Nd2Co3Si5 (Ibam)

The starting structure is that of Er2Ni3Si5 (Ibam), with Er replaced by Nd, and Ni replaced by Co.

VASP relaxed the atoms and the lattice in PBE, with PBE PAW potentials (Si, Co, Nd_3), a 520 eV cutoff, Gaussian smearing of 0.1 eV and 5×5×5 k-points along the computed cell's own vectors. The spins are collinear and spin–orbit coupling is left out, so no moment has an orbital part. An atom's moment is the part within a sphere round it, so the atoms' moments needn't add up to the cell's. In a test, a search of spin orders like the one below ended with antiparallel spins for three in four known antiferromagnets, and with parallel ones for seven in eight ferromagnets.

Computing times, on virtual CPUs of a shared Intel Xeon server
Method | k-points | Work | Runs | Total CPU time
PBE (VASP) | 5×5×5 | 1 cell of 20 atoms, relaxed | 4 | 3.3 h
A total includes any relaxation, mostly from another method's geometry, and further runs for band edges, spin states, other properties or references, whose cells and meshes can differ.

The 4f electrons of Nd are frozen in the core, as in Nd³⁺, so no computed moment includes theirs. By Hund's rules the free ion has 3.27 μB, from spin and orbit together, and a crystal's field can lower that. The PBE formation energy is against the pure elements, each relaxed by the same method, and has no fitted corrections. In a test on known compounds, such values lay typically 0.05 eV per atom from measured enthalpies, and over 0.18 in one case of ten. It doesn't show whether the crystal is stable against other compounds.

Property | Method and value
Net spin moment of the 20-atom cell, without the 4f electrons of Nd | PBE gives 0.87 μB
Formation energy | PBE gives −0.717 eV/atom
Volume | PBE gives 15.66 Å³ per atom

In PBE the state given has parallel spins, and no gap or one of under 0.1 eV. Its spins started with sizes of 2.5 μB on Co. The crystal was first relaxed from a start with parallel spins, and one other pattern of signs was then tried at that geometry. The first state is the one given. The other had no atom with a moment of 0.1 μB or more, with a net moment of 0.00 μB for this cell, and lay 5 meV per atom of Co above it. So small a difference leaves the true order open. The relaxation kept the symmetry of the atoms and their starting spins. Any distortions of under 0.02 Å were then averaged out.

The crystal is orthorhombic, Ibam (No. 72), with a = 9.649 Å, b = 11.449 Å, c = 5.669 Å. These and the sites are of the conventional cell, and the computed one has 20 atoms.

Element | Site | Position | Spin moment in PBE, without the 4f electrons of Nd (μB)
Si | 4b | 0, 1/2, 1/4 | 0.00
Si | 8g | 0, 0.2315, 1/4 | 0.00
Si | 8j | 0.1520, 0.1028, 0 | 0.00
Co | 4a | 0, 0, 1/4 | 0.41
Co | 8j | 0.3907, 0.1362, 0 | 0.02
Nd | 8j | 0.2363, 0.3680, 0 | 0.00